Relaxed structures: MgAg2Zn

In MgAg2Zn, every Zn atom was replaced by Cd or In. Each began in the structure of MgAg2Zn, and the atoms and the lattice relaxed within its symmetry.

MgAg2Zn (Fm-3m), relaxed in PBEsol (VASP):
{"group": "Fm-3m", "cell": {"a": 6.376}, "sites": [["Ag", "8c", 0.25, 0.25, 0.25], ["Mg", "4a", 0, 0, 0], ["Zn", "4b", 0, 0, 0.5]]}

MgAg2Zn (Fm-3m), relaxed in LDA (GPAW):
{"group": "Fm-3m", "cell": {"a": 6.286}, "sites": [["Ag", "8c", 0.25, 0.25, 0.25], ["Mg", "4a", 0, 0, 0], ["Zn", "4b", 0, 0, 0.5]]}

MgAg2Zn (Fm-3m), relaxed in rSCAN (VASP):
{"group": "Fm-3m", "cell": {"a": 6.417}, "sites": [["Ag", "8c", 0.25, 0.25, 0.25], ["Mg", "4a", 0, 0, 0], ["Zn", "4b", 0, 0, 0.5]]}

MgAg2Zn (Fm-3m), relaxed in vdW-DF-C09 (SIESTA):
{"group": "Fm-3m", "cell": {"a": 6.386}, "sites": [["Ag", "8c", 0.25, 0.25, 0.25], ["Mg", "4a", 0, 0, 0], ["Zn", "4b", 0, 0, 0.5]]}

MgAg2Cd (Fm-3m), relaxed in rSCAN (VASP):
{"group": "Fm-3m", "cell": {"a": 6.639}, "sites": [["Ag", "8c", 0.25, 0.25, 0.25], ["Cd", "4b", 0, 0, 0.5], ["Mg", "4a", 0, 0, 0]]}

MgAg2Cd (Fm-3m), relaxed in vdW-DF-C09 (SIESTA):
{"group": "Fm-3m", "cell": {"a": 6.596}, "sites": [["Ag", "8c", 0.25, 0.25, 0.25], ["Cd", "4b", 0, 0, 0.5], ["Mg", "4a", 0, 0, 0]]}

MgAg2In (Fm-3m), relaxed in rSCAN (VASP):
{"group": "Fm-3m", "cell": {"a": 6.689}, "sites": [["Ag", "8c", 0.25, 0.25, 0.25], ["In", "4b", 0, 0, 0.5], ["Mg", "4a", 0, 0, 0]]}

MgAg2In (Fm-3m), relaxed in vdW-DF-C09 (SIESTA):
{"group": "Fm-3m", "cell": {"a": 6.668}, "sites": [["Ag", "8c", 0.25, 0.25, 0.25], ["In", "4b", 0, 0, 0.5], ["Mg", "4a", 0, 0, 0]]}

MgAg2Cd (Fm-3m), held on the lattice of MgAg2Zn, relaxed in PBEsol (VASP):
{"group": "Fm-3m", "cell": {"a": 6.376}, "sites": [["Ag", "8c", 0.25, 0.25, 0.25], ["Cd", "4b", 0, 0, 0.5], ["Mg", "4a", 0, 0, 0]]}

MgAg2Cd (Fm-3m), held on the lattice of MgAg2Zn, relaxed in LDA (GPAW):
{"group": "Fm-3m", "cell": {"a": 6.285}, "sites": [["Ag", "8c", 0.25, 0.25, 0.25], ["Cd", "4b", 0, 0, 0.5], ["Mg", "4a", 0, 0, 0]]}

MgAg2Cd (Fm-3m), held on the lattice of MgAg2Zn, relaxed in rSCAN (VASP):
{"group": "Fm-3m", "cell": {"a": 6.416}, "sites": [["Ag", "8c", 0.25, 0.25, 0.25], ["Cd", "4b", 0, 0, 0.5], ["Mg", "4a", 0, 0, 0]]}

MgAg2Cd (Fm-3m), held on the lattice of MgAg2Zn, relaxed in vdW-DF-C09 (SIESTA):
{"group": "Fm-3m", "cell": {"a": 6.386}, "sites": [["Ag", "8c", 0.25, 0.25, 0.25], ["Cd", "4b", 0, 0, 0.5], ["Mg", "4a", 0, 0, 0]]}
